Crystal record: SrRuFeP2 (I-4m2)

The starting structure is a calculated one from the Alexandria database (agm005007036).

Method
The geometry is from r2SCAN (VASP, 450 eV cutoff) under symmetry constraints. Single-point runs followed with the hybrid HSE06 (VASP) and RPA@r2SCAN (VASP). Values from PBEsol (VASP) follow a separate relaxation.

Computing times, on virtual CPUs of a shared AMD EPYC server
Method | k-points | One run
r2SCAN (VASP) | 11×11×11 | not given
r2SCAN (GPAW) | 11×11×11 | 3.6 min on 8 CPUs
PBEsol (VASP) | 11×11×11 | not given
SCAN (VASP) | 11×11×11 | not given
MS-B86bl (VASP) | 11×11×11 | not given
HSE06 (VASP) | 10×10×10 | not given
HSEsol (VASP) | 10×10×10 | not given
RPA@r2SCAN (VASP) | n/a | not given
PBEsol+DMFT (w2dynamics) | 12×12×12 | not given
One run is the wall time to compute the 5-atom cell from scratch, at fixed geometry with those k-points, plus any analysis of its bands, orbitals and charges, which differs between methods. HSE06 (VASP) takes its exact exchange from every second k-point along each axis. HSEsol (VASP) takes its exact exchange from every second k-point along each axis. The RPA's time for a cell covers about twenty starts of its program, on the primitive cell and several k-meshes, which count as one run. DMFT's k-points and times are for primitive cells, which can have fewer atoms, and one run covers its bands and all the iterations of its loop.

The properties listed below are for a state with no moment on Fe. The formation energy's elemental references include orthorhombic P. The RPA's numerical error is about 5 meV per atom in a crystal with a clear gap and 15 in one without, or at times three times that, so it doesn't resolve smaller differences. Its formation energies count from magnetic elements whose own energies can be 0.1 to 0.2 eV per atom off. HSE06 tends to make a metal's bands too wide and its moments too large, so a GGA is often nearer to measurement. The density of states is a broadened average over interpolated bands, and can be 20% or more from the value at the Fermi level itself.

Properties
Formation energy (eV/atom): r2SCAN gives −0.850, PBEsol gives −0.903, RPA@r2SCAN gives −0.796
Volume per atom (Å³): r2SCAN gives 17.49, PBEsol gives 16.89
Density of states at E_F (states/eV per atom): r2SCAN gives 0.43, HSE06 gives 0.27, PBEsol gives 0.43

It has no band gap in r2SCAN, and the states at the Fermi level are mainly Fe d and Ru d. It has none in HSE06 or HSEsol either. Dynamical mean-field theory (PBEsol+DMFT in w2dynamics; U = 6.6 eV and J = 0.82 eV on Fe d; U = 4.7 eV and J = 0.62 eV on Ru d; a static U of 2 eV on P p) describes the paramagnet at 600 K. Such results depend on U and J, and some true Mott insulators stay metals. The paramagnet is a Fermi liquid. It has a mass enhancement of 1.3 and no large unscreened d moment.

Stability
At 0 K, the machine-learned potential PET-OMat-S finds no imaginary vibration in a supercell of 40 atoms.

Structure
data_SrRuFeP2
_symmetry_space_group_name_H-M 'I-4m2'
_symmetry_Int_Tables_number 119
_cell_length_a 3.91
_cell_length_b 3.91
_cell_length_c 11.438
_cell_angle_alpha 90
_cell_angle_beta 90
_cell_angle_gamma 90
loop_
_atom_site_label
_atom_site_fract_x
_atom_site_fract_y
_atom_site_fract_z
P1 0 0 0.348
Fe1 0 0.5 0.25
Sr1 0 0 0
Ru1 0.5 0 0.25